Crystal record: Cu5NiSn2 (Amm2)

The starting structure is that of Cu3Sn (P6_3/mmc), with 1/6 of the Cu replaced by Ni in one ordered arrangement.

We optimised the atoms and lattice with plane-wave PBEsol in VASP, keeping the symmetry. For comparison we relaxed it with the machine-learned potential PET-OMat-S.

Computing times, on virtual CPUs of a shared server
Method | k-points | One run
PBEsol (VASP) | 10×9×9 | 90 s on 8 CPUs
SCAN (VASP) | 10×9×9 | 7.3 min on 8 CPUs
PET-OMat-S | n/a | under 1 s on 1 CPU
One run is the wall time to compute the 8-atom cell from scratch, at fixed geometry with those k-points, plus any analysis of its bands, orbitals and charges, which differs between methods.

The density of states is a broadened average over interpolated bands, and can be 20% or more from the value at the Fermi level itself. The properties listed below are for a state with no moment on Ni.

The crystal is orthorhombic (Amm2). Its primitive cell in fractional coordinates:
a, b, c = 4.251, 5.451, 5.451 Å; α, β, γ = 59.32°, 90°, 90°
Ni 0 0.1644 0.1644
Cu 0 0.1572 0.6891
Cu 0.5 0.844 0.844
Cu 0.5 0.3107 0.8399
Cu 0 0.6891 0.1572
Cu 0.5 0.8399 0.3107
Sn 0.5 0.3273 0.3273
Sn 0 0.6673 0.6673

At 0 K, PET-OMat-S finds no imaginary vibration in a supercell of 64 atoms.

Method | Formation energy (eV/atom) | Volume per atom (Å³) | Bulk modulus (GPa) | Density of states at E_F (states/eV per atom)
PBEsol | −0.060 | 13.58 | n/a | 0.38
PET-OMat-S | −0.035 | 14.13 | 114 | n/a

It has no band gap in PBEsol, and the states at the Fermi level are mainly Cu d and Ni d.